Relaxed structures: Hf3NiSi3

In Hf3NiSi3, one Ni atom in 6 was replaced by Fe, Co or Zn. All runs used one cell of 42 atoms, in which the atoms and the lattice relaxed.

Hf3NiSi3 (C2/m), relaxed in r2SCAN:
{"group": "C2/m", "cell": {"a": 9.725, "b": 3.804, "c": 12.79, "beta": 109.97}, "sites": [["Hf", "4i", 0.0204, 0, 0.3779], ["Hf", "4i", 0.1072, 0, 0.9204], ["Hf", "4i", 0.2476, 0, 0.2268], ["Ni", "4i", 0.2381, 0.5, 0.3955], ["Si", "4i", 0.0336, 0.5, 0.2347], ["Si", "4i", 0.1146, 0.5, 0.0758], ["Si", "4i", 0.1373, 0.5, 0.543]]}

Hf3NiSi3 (C2/m), relaxed in PBEsol:
{"group": "C2/m", "cell": {"a": 9.682, "b": 3.786, "c": 12.731, "beta": 109.89}, "sites": [["Hf", "4i", 0.0197, 0, 0.3777], ["Hf", "4i", 0.1073, 0, 0.9206], ["Hf", "4i", 0.2473, 0, 0.2269], ["Ni", "4i", 0.2375, 0.5, 0.3948], ["Si", "4i", 0.0325, 0.5, 0.2344], ["Si", "4i", 0.1152, 0.5, 0.0757], ["Si", "4i", 0.1375, 0.5, 0.5427]]}

Fe substituting for Ni in Hf3NiSi3 (C2/m), 1 in 6, relaxed in r2SCAN:
42
Lattice="4.8803 5.7121 -0.0017 -4.8803 5.7121 0.0017 -4.3862 0 11.9599" pbc="T T T"
Si 0.78 1.901 0.906
Si 0.791 5.712 0.908
Si 0.78 9.523 0.906
Hf -1.398 3.804 0.957
Hf 3.479 5.712 0.955
Hf -1.398 7.62 0.957
Hf 1.421 3.789 2.713
Hf -3.445 5.712 2.703
Hf 1.421 7.636 2.713
Si -0.692 1.895 2.825
Si -0.684 5.712 2.803
Si -0.692 9.53 2.825
Hf -1.444 3.816 4.518
Hf -6.355 5.712 4.534
Hf -1.444 7.609 4.518
Ni 0.604 5.712 4.736
Ni -4.327 3.854 4.836
Ni -4.327 7.57 4.836
Si -3.225 5.712 5.418
Si -3.339 1.918 5.457
Si -3.339 9.506 5.457
Si -1.093 1.916 6.536
Si -1.016 5.712 6.503
Si -1.093 9.508 6.536
Fe -4.91 5.712 7.005
Ni -0.082 3.801 7.217
Ni -0.082 7.623 7.217
Hf -2.937 3.827 7.437
Hf 1.948 5.712 7.448
Hf -2.937 7.597 7.437
Si -3.737 5.712 9.108
Si -3.695 1.911 9.154
Hf -5.807 3.824 9.245
Hf -0.936 5.712 9.247
Hf -5.807 7.6 9.245
Si -3.695 9.514 9.154
Hf -2.995 3.811 11.004
Hf -7.874 5.712 11.01
Hf -2.995 7.613 11.004
Si -5.18 1.905 11.054
Si -5.174 5.712 11.063
Si -5.18 9.519 11.054

Fe substituting for Ni in Hf3NiSi3 (C2/m), 1 in 6, relaxed in PBEsol:
42
Lattice="4.8584 5.6829 0.0016 -4.8584 5.6829 -0.0016 -4.3582 0 11.9115" pbc="T T T"
Si 0.782 1.891 0.902
Si 0.794 5.683 0.906
Hf 3.464 5.683 0.949
Si 0.782 9.475 0.902
Hf -1.392 3.783 0.951
Hf -1.392 7.583 0.951
Hf 1.412 3.769 2.705
Hf -3.433 5.683 2.692
Hf 1.412 7.597 2.705
Si -0.696 1.885 2.81
Si -0.691 5.683 2.788
Si -0.696 9.481 2.81
Hf -1.441 3.794 4.498
Hf -6.33 5.683 4.509
Hf -1.441 7.572 4.498
Ni 0.6 5.683 4.708
Ni -4.304 3.833 4.801
Ni -4.304 7.533 4.801
Si -3.325 1.907 5.437
Si -3.208 5.683 5.399
Si -3.325 9.459 5.437
Si -1.081 1.906 6.506
Si -1.002 5.683 6.473
Si -1.081 9.46 6.506
Fe -4.881 5.683 6.996
Ni -0.074 3.782 7.199
Ni -0.074 7.584 7.199
Hf -2.912 3.807 7.41
Hf 1.952 5.683 7.425
Hf -2.912 7.559 7.41
Si -3.662 1.901 9.121
Si -3.703 5.683 9.077
Si -3.662 9.465 9.121
Hf -5.77 3.809 9.203
Hf -0.922 5.683 9.21
Hf -5.77 7.557 9.203
Si -5.154 1.897 11.008
Hf -2.973 3.792 10.963
Hf -7.831 5.683 10.964
Si -5.15 5.683 11.02
Hf -2.973 7.574 10.963
Si -5.154 9.469 11.008

Co substituting for Ni in Hf3NiSi3 (C2/m), 1 in 6, relaxed in r2SCAN:
42
Lattice="4.8593 5.7119 -0.0027 -4.8593 5.7119 0.0027 -4.3699 0 12.0137" pbc="T T T"
Si 0.78 1.903 0.909
Si 0.786 5.712 0.91
Si 0.78 9.521 0.909
Hf -1.39 3.807 0.959
Hf 3.471 5.712 0.957
Hf -1.39 7.617 0.959
Hf 1.411 3.803 2.722
Hf -3.446 5.712 2.726
Hf 1.411 7.621 2.722
Si -0.704 1.903 2.824
Si -0.697 5.712 2.822
Si -0.704 9.521 2.824
Hf -1.454 3.81 4.544
Hf -6.31 5.712 4.55
Hf -1.454 7.614 4.544
Ni -4.276 3.809 4.756
Ni 0.589 5.712 4.753
Ni -4.276 7.614 4.756
Si -3.33 1.906 5.492
Si -3.323 5.712 5.49
Si -3.33 9.517 5.492
Si -1.03 1.909 6.53
Si -1.036 5.712 6.526
Si -1.03 9.515 6.53
Co -4.952 5.712 7.228
Ni -0.09 3.813 7.264
Ni -0.09 7.611 7.264
Hf -2.921 3.816 7.476
Hf 1.958 5.712 7.477
Hf -2.921 7.608 7.476
Si -3.671 1.905 9.193
Si -3.683 5.712 9.179
Si -3.671 9.518 9.193
Hf -5.778 3.827 9.282
Hf -0.928 5.712 9.29
Hf -5.778 7.597 9.282
Si -5.158 1.907 11.103
Hf -2.987 3.808 11.053
Hf -7.846 5.712 11.059
Si -5.157 5.712 11.113
Hf -2.987 7.616 11.053
Si -5.158 9.517 11.103

Co substituting for Ni in Hf3NiSi3 (C2/m), 1 in 6, relaxed in PBEsol:
42
Lattice="4.8395 5.6829 0.0011 -4.8395 5.6829 -0.0011 -4.3427 0 11.9585" pbc="T T T"
Si 0.782 1.893 0.906
Si 0.788 5.683 0.907
Si 0.782 9.473 0.906
Hf -1.384 3.787 0.951
Hf 3.456 5.683 0.951
Hf -1.384 7.579 0.951
Hf 1.404 3.783 2.713
Hf -3.433 5.683 2.712
Hf 1.404 7.583 2.713
Si -0.708 1.892 2.808
Si -0.702 5.683 2.805
Si -0.708 9.474 2.808
Hf -1.451 3.791 4.52
Hf -6.288 5.683 4.523
Hf -1.451 7.575 4.52
Ni -4.258 3.792 4.728
Ni 0.587 5.683 4.725
Ni -4.258 7.574 4.728
Si -3.314 1.897 5.468
Si -3.302 5.683 5.465
Si -3.314 9.469 5.468
Si -1.021 1.899 6.499
Si -1.022 5.683 6.494
Si -1.021 9.467 6.499
Ni -0.081 3.793 7.239
Co -4.918 5.683 7.192
Ni -0.081 7.573 7.239
Hf -2.897 3.796 7.444
Hf 1.96 5.683 7.45
Hf -2.897 7.57 7.444
Si -3.654 5.683 9.139
Si -3.639 1.896 9.154
Hf -5.744 3.807 9.237
Hf -0.914 5.683 9.248
Hf -5.744 7.559 9.237
Si -3.639 9.47 9.154
Hf -2.965 3.789 11.006
Hf -7.804 5.683 11.008
Hf -2.965 7.577 11.006
Si -5.133 1.897 11.051
Si -5.131 5.683 11.061
Si -5.133 9.469 11.051

Zn substituting for Ni in Hf3NiSi3 (C2/m), 1 in 6, relaxed in r2SCAN:
42
Lattice="4.8804 5.6983 0.0069 -4.8804 5.6983 -0.0069 -4.3649 0 12.0516" pbc="T T T"
Si 0.792 1.894 0.92
Si 0.789 5.698 0.915
Si 0.792 9.502 0.92
Hf -1.392 3.799 0.954
Hf 3.487 5.698 0.964
Hf -1.392 7.598 0.954
Hf 1.431 3.795 2.738
Hf -3.447 5.698 2.73
Hf 1.431 7.601 2.738
Si -0.69 1.9 2.821
Si -0.685 5.698 2.811
Si -0.69 9.497 2.821
Hf -1.458 3.807 4.529
Hf -6.361 5.698 4.526
Hf -1.458 7.59 4.529
Ni -4.316 3.821 4.775
Ni 0.596 5.698 4.754
Ni -4.316 7.576 4.775
Si -3.37 1.916 5.492
Si -3.284 5.698 5.459
Si -3.37 9.481 5.492
Si -1.095 1.946 6.515
Si -1.006 5.698 6.537
Si -1.095 9.45 6.515
Ni -0.077 3.787 7.298
Ni -0.077 7.61 7.298
Zn -5.006 5.698 7.389
Hf -2.903 3.814 7.495
Hf 1.946 5.698 7.464
Hf -2.903 7.582 7.495
Si -3.661 1.9 9.224
Si -3.661 9.497 9.224
Hf -5.79 3.778 9.321
Si -3.587 5.698 9.318
Hf -0.88 5.698 9.315
Hf -5.79 7.619 9.321
Si -5.136 1.899 11.138
Hf -2.948 3.782 11.114
Hf -7.841 5.698 11.097
Si -5.153 5.698 11.135
Hf -2.948 7.615 11.114
Si -5.136 9.498 11.138

Zn substituting for Ni in Hf3NiSi3 (C2/m), 1 in 6, relaxed in PBEsol:
42
Lattice="4.8585 5.6693 0.0102 -4.8585 5.6693 -0.0102 -4.3372 0 12" pbc="T T T"
Si 0.795 1.884 0.916
Hf -1.385 3.779 0.946
Si 0.791 5.669 0.911
Hf -1.385 7.559 0.946
Si 0.795 9.454 0.916
Hf 3.472 5.669 0.96
Hf 1.423 3.776 2.729
Hf -3.433 5.669 2.716
Hf 1.423 7.562 2.729
Si -0.694 1.89 2.806
Si -0.69 5.669 2.795
Si -0.694 9.448 2.806
Hf -1.455 3.787 4.508
Hf -6.336 5.669 4.501
Hf -1.455 7.552 4.508
Ni -4.295 3.801 4.744
Ni 0.593 5.669 4.727
Ni -4.295 7.537 4.744
Si -3.27 5.669 5.438
Si -3.355 1.906 5.471
Si -3.355 9.433 5.471
Si -1.082 1.935 6.485
Si -0.995 5.669 6.507
Si -1.082 9.403 6.485
Ni -0.07 3.768 7.277
Ni -0.07 7.571 7.277
Zn -4.975 5.669 7.363
Hf 1.946 5.669 7.438
Hf -2.88 3.795 7.466
Hf -2.88 7.544 7.466
Si -3.628 1.89 9.187
Si -3.628 9.449 9.187
Hf -5.755 3.757 9.281
Si -3.555 5.669 9.28
Hf -0.866 5.669 9.276
Hf -5.755 7.581 9.281
Hf -7.798 5.669 11.047
Si -5.11 1.888 11.091
Hf -2.927 3.762 11.069
Si -5.127 5.669 11.087
Hf -2.927 7.577 11.069
Si -5.11 9.45 11.091
